Zr5Bi (Cmmm)

The starting structure is a calculated one from the Alexandria database (agm001194315).

Method
The geometry is from r2SCAN (our DFT code, 500 eV cutoff) under symmetry constraints. Single-point runs followed with the hybrid HSE06 (our DFT code). Values from PBEsol (our DFT code) and the machine-learned potential PET-MAD-S 1.6 follow a separate relaxation.

Computing times, on virtual CPUs of a shared AMD EPYC server
Method | k-points | One run
r2SCAN (our DFT code) | 8×8×8 | 88 s on 1 CPU
r2SCAN (GPAW) | 8×8×8 | not given
PBEsol (our DFT code) | 8×8×8 | 43 s on 1 CPU
r2SCAN+D3(BJ) (our DFT code) | 8×8×8 | 56 s on 1 CPU
HSE06 (our DFT code) | 7×7×7 | 57 s on 6 CPUs
PET-MAD-S 1.6 | n/a | under 1 s on 1 CPU
One run is the wall time to compute the 6-atom cell from scratch, at fixed geometry with those k-points, plus any analysis of its bands, orbitals and charges, which differs between methods.

HSE06 tends to make a metal's bands too wide and its moments too large, so a GGA is often nearer to measurement. The density of states is a broadened average over interpolated bands, and can be 20% or more from the value at the Fermi level itself.

Structure
The crystal is orthorhombic, Cmmm (No. 65), with a = 4.473 Å, b = 14.453 Å, c = 4.330 Å. Its sites are Zr 2a (0, 0, 0), 4i (0, 0.3293, 0), 4j (0, 0.1700, 1/2); Bi 2c (0, 1/2, 1/2).

Properties
Property | r2SCAN | HSE06 | PBEsol | PET-MAD-S 1.6
Formation energy (eV/atom) | −0.174 | n/a | −0.178 | −0.195
Volume per atom (Å³) | 23.33 | n/a | 22.40 | 23.20
Bulk modulus (GPa) | n/a | n/a | 99 | 89
Density of states at E_F (states/eV per atom) | 1.04 | 0.86 | 1.12 | n/a
Shear modulus (GPa) | n/a | n/a | 25 | 29
Debye temperature from elasticity (K) | n/a | n/a | 208 | 225
Highest phonon at Γ (cm⁻¹) | n/a | n/a | 205 | 176

It has no band gap in r2SCAN, and the states at the Fermi level are mainly Zr d. It has none in HSE06 either.

Stability
At 0 K, PBEsol finds no imaginary vibration at the zone centre.